Relaxed structures: Pb5Sn2S4Se3

One point defect at a time was put into Pb5Sn2S4Se3: S vacancy (site 4 of 4); Pb interstitial; H interstitial. The perfect cell has 28 atoms. Its lattice was held, and the atoms relaxed.

A neutral S vacancy (site 4 of 4) in Pb5Sn2S4Se3 (C2), 28-atom cell, relaxed in PBEsol:
27
Lattice="4.1967 5.9491 0 4.1986 -5.9504 0 -2.0993 2.9752 -14.7105" pbc="T T T"
S 2.098 5.949 -14.668
Pb 2.096 -2.942 -14.549
Pb 2.102 2.942 -14.549
Pb 0.055 -0.007 -12.671
Pb 4.143 0.006 -12.671
S 4.197 2.974 -12.464
S 0 2.975 -12.442
S 2.099 0 -10.579
S 2.098 5.949 -10.64
Sn 2.112 -2.98 -10.497
Sn 2.086 2.979 -10.497
Pb 4.208 -0.004 -8.559
Pb 4.186 5.952 -8.559
S 0 2.975 -8.458
S 4.197 2.974 -8.421
Se 2.099 0 -6.363
Se 6.296 -0.001 -6.37
Sn 2.117 2.971 -6.427
Sn 6.277 2.977 -6.427
Se 4.198 -2.976 -4.27
Pb 0.003 0.002 -4.208
Pb 4.195 -0.003 -4.208
Se 4.197 2.974 -4.213
Pb 2.157 -2.975 -1.989
Se 2.099 0 -1.995
Se 6.296 -0.001 -1.983
Pb 2.041 2.974 -1.989

A neutral Pb interstitial in Pb5Sn2S4Se3 (C2), 28-atom cell, relaxed in PBEsol:
29
Lattice="4.1967 5.9491 0 4.1986 -5.9504 0 -2.0993 2.9752 -14.7105" pbc="T T T"
S 2.056 -0.408 -14.671
S 2.139 5.558 -14.688
Pb 2.156 -3.057 -14.189
Pb 2.048 2.911 -14.183
Pb -0.001 0.416 -12.755
Pb 4.197 0.467 -12.787
S 4.137 3.743 -12.084
S 0.058 3.795 -12.073
S 2.118 0.91 -10.853
S 2.075 6.863 -10.908
Sn 2.11 3.429 -10.363
Sn 2.088 -2.541 -10.335
Pb 4.212 -0.083 -8.966
Pb 4.186 5.874 -8.956
S -0.105 2.653 -8.396
S 4.297 2.654 -8.383
Se 2.098 -0.099 -6.993
Sn 6.299 2.46 -6.756
Se 2.098 5.643 -6.805
Sn 2.097 2.636 -6.527
Pb 2.101 -1.396 -4.462
Se 4.43 -3.282 -4.268
Se 3.959 2.664 -4.268
Pb 4.803 0.021 -4.127
Pb 3.595 5.968 -4.104
Pb 2.096 2.552 -1.958
Pb 6.3 2.531 -1.805
Se 2.085 -0.382 -1.523
Se 6.314 -0.454 -1.395

A neutral H interstitial in Pb5Sn2S4Se3 (C2), 28-atom cell, relaxed in PBEsol:
29
Lattice="4.1967 5.9491 0 4.1986 -5.9504 0 -2.0993 2.9752 -14.7105" pbc="T T T"
Pb 2.151 3.041 -14.54
Pb 6.234 3.037 -14.54
Pb 4.193 0.042 -12.662
Pb 0.002 0.087 -12.66
S 0.052 3.06 -12.378
S 4.154 3.07 -12.303
S 2.109 0.228 -10.608
S 2.089 6.211 -10.648
Sn 2.09 2.898 -10.514
Sn 6.284 2.928 -10.447
Pb 4.238 -0.057 -8.566
Pb 4.156 5.892 -8.568
S 4.307 2.907 -8.368
S -0.1 2.907 -8.349
Se 2.101 -0.014 -6.522
Sn 2.094 2.865 -6.479
Se 6.302 -0.079 -6.362
Sn 6.297 2.832 -6.41
Se 4.337 -3.217 -4.405
Se 4.066 2.731 -4.394
Pb 0.187 -0.255 -4.176
Pb 4.009 -0.256 -4.181
H 2.109 -1.391 -4.02
Pb 2.095 -2.889 -2.216
Se 6.313 0.087 -2.015
Pb 2.096 3.03 -2.037
Se 2.082 0.149 -1.733
S 4.168 -2.826 -0.033
S 4.227 3.126 -0.026
